Computed properties of KNa2AuO2 (Imm2)

This crystal was modelled from KLi2AuO2 (I4mm; itself made from KNa2CuO2 by substitution) by rearranging the Li and Au atoms into a pattern of space group Imm2, then replacing Li by Na.

The geometry is from PBE (VASP, 520 eV cutoff) under symmetry constraints. Single-point runs followed with the hybrid HSE06@PBE (GPAW). Values from the machine-learned potential MACE-MPA-0 follow a separate relaxation.

Computing times, on virtual CPUs of a shared server
Method | k-points | One run
PBE (VASP) | 10×10×10 | not given
HSE06@PBE (GPAW) | 6×6×6 | 34 min on 8 CPUs
MACE-MPA-0 | n/a | under 1 s on 1 CPU
One run is the wall time to compute the 6-atom cell from scratch, at fixed geometry with those k-points, plus any analysis of its bands, orbitals and charges, which differs between methods.

The cell's proportions changed by 25% as it relaxed. A machine-learned potential finds that this structure, once disturbed, distorts and gains at least 155 meV per atom.

data_KNa2AuO2
_symmetry_space_group_name_H-M 'Imm2'
_symmetry_Int_Tables_number 44
_cell_length_a 3.913
_cell_length_b 4.496
_cell_length_c 14.426
_cell_angle_alpha 90
_cell_angle_beta 90
_cell_angle_gamma 90
loop_
_atom_site_label
_atom_site_fract_x
_atom_site_fract_y
_atom_site_fract_z
Na1 0 0.5 0.264
Au1 0.5 0 0.1667
O1 0 0 0.8675
O2 0 0 0.1928
K1 0 0 0.3865
Na2 0 0 0.0176

At 0 K, MACE-MPA-0 finds it unstable, with imaginary vibration at the zone centre (down to 46i cm⁻¹).

Method | Band gap (eV) | Formation energy (eV/atom) | Volume per atom (Å³)
PBE | 0.23 | −0.817 | 21.15
HSE06@PBE | 1.81 | n/a | n/a
MACE-MPA-0 | n/a | −0.888 | 21.28

The PBE gap is so narrow that the bands may be crossed or inverted. Local-orbital vdW-DF-C09 in the program SIESTA disagrees on the volume per atom, giving 19.54 Å³.